Relaxed structures: AgCl

In AgCl, a fraction x of the Cl atoms was replaced by I. Every composition used one cell of 8 atoms with 4 of these sites, and the atoms and the lattice relaxed.

Ag4ICl3 (Pm-3m), unstable to distortion according to a learned potential, relaxed in LDA (GPAW):
{"group": "Pm-3m", "cell": {"a": 5.529}, "sites": [["Ag", "1a", 0, 0, 0], ["Ag", "3c", 0, 0.5, 0.5], ["Cl", "3d", 0, 0, 0.5], ["I", "1b", 0.5, 0.5, 0.5]]}

Ag2ICl (P4/mmm), relaxed in PBEsol (VASP):
{"group": "P4/mmm", "cell": {"a": 4.108, "c": 5.639}, "sites": [["Ag", "1a", 0, 0, 0], ["Ag", "1d", 0.5, 0.5, 0.5], ["Cl", "1c", 0.5, 0.5, 0], ["I", "1b", 0, 0, 0.5]]}

Ag2ICl (P4/mmm), relaxed in LDA (GPAW):
{"group": "P4/mmm", "cell": {"a": 4.05, "c": 5.575}, "sites": [["Ag", "1a", 0, 0, 0], ["Ag", "1d", 0.5, 0.5, 0.5], ["Cl", "1c", 0.5, 0.5, 0], ["I", "1b", 0, 0, 0.5]]}

Ag4I3Cl (Pm-3m), unstable to distortion according to a learned potential, relaxed in PBEsol (VASP):
{"group": "Pm-3m", "cell": {"a": 5.875}, "sites": [["Ag", "1b", 0.5, 0.5, 0.5], ["Ag", "3d", 0, 0, 0.5], ["Cl", "1a", 0, 0, 0], ["I", "3c", 0, 0.5, 0.5]]}

Ag4I3Cl (Pm-3m), unstable to distortion according to a learned potential, relaxed in LDA (GPAW):
{"group": "Pm-3m", "cell": {"a": 5.801}, "sites": [["Ag", "1b", 0.5, 0.5, 0.5], ["Ag", "3d", 0, 0, 0.5], ["Cl", "1a", 0, 0, 0], ["I", "3c", 0, 0.5, 0.5]]}

AgI (Fm-3m), relaxed in PBEsol (VASP):
{"group": "Fm-3m", "cell": {"a": 5.984}, "sites": [["Ag", "4a", 0, 0, 0], ["I", "4b", 0, 0, 0.5]]}
